Computed properties of MgZn7Te8 (I-42m)

MgZn7Te8 was modelled from MgCd7Te8 (I-42m; itself made from CdTe by substitution) by replacing Cd by Zn.

Method
VASP relaxed the cell in r2SCAN, with PBE PAW potentials (Mg, Zn, Te), a 450 eV cutoff, Gaussian smearing of 0.02 eV. That geometry also served for the hybrid HSE06 (VASP). A copy was also relaxed with PBEsol (VASP).

Computing times, on virtual CPUs of a shared AMD EPYC server
Method | k-points | One run
r2SCAN (VASP) | 4×4×4 | not given
r2SCAN (GPAW) | 4×4×4 | 61 min on 8 CPUs
PBEsol (VASP) | 4×4×4 | not given
TM (VASP) | 4×4×4 | not given
r2SCAN0 (VASP) | 2×2×2 | not given
HSE06 (VASP) | 2×2×2 | not given
One run is the wall time to compute the 16-atom cell from scratch, at fixed geometry with those k-points, plus any analysis of its bands, orbitals and charges, which differs between methods.

Spin-orbit coupling is left out of the properties listed below, though the crystal holds Te.

Structure
The crystal is tetragonal (I-42m). Its primitive cell in fractional coordinates:
a, b, c = 6.158, 6.158, 13.059 Å; α, β, γ = 103.64°, 76.36°, 90°
Mg 0.5 0.5 0
Zn 0.7512 0.2488 0.4976
Zn 0.2488 0.7512 0.5024
Zn 0.6269 0.8731 0.7462
Zn 0 0 0
Zn 0.3731 0.1269 0.2538
Zn 0.1269 0.3731 0.7462
Zn 0.8731 0.6269 0.2538
Te 0.8232 0.1768 0.8694
Te 0.3073 0.6927 0.8694
Te 0.6927 0.8232 0.1306
Te 0.0638 0.9362 0.377
Te 0.4408 0.0638 0.623
Te 0.1768 0.3073 0.1306
Te 0.5592 0.4408 0.377
Te 0.9362 0.5592 0.623

Properties
Property | r2SCAN | HSE06 | PBEsol
Band gap (eV) | 1.89 | 2.30 | 1.31
Formation energy (eV/atom) | −0.622 | n/a | −0.446
Volume per atom (Å³) | 29.17 | n/a | 28.59
Harmonic-mean electron mass (m_e) | 0.124 | n/a | 0.094

In r2SCAN the gap is direct; the valence edge is mainly Te p; the conduction edge is mainly Zn s and Te s. r2SCAN0 typically makes a semiconductor's gap 0.7 eV too wide. The hybrid r2SCAN0 in the program VASP disagrees on the band gap, giving 3.19 eV.

Stability
At 0 K, the machine-learned potential PET-OMAD-S finds no imaginary vibration in a supercell of 64 atoms.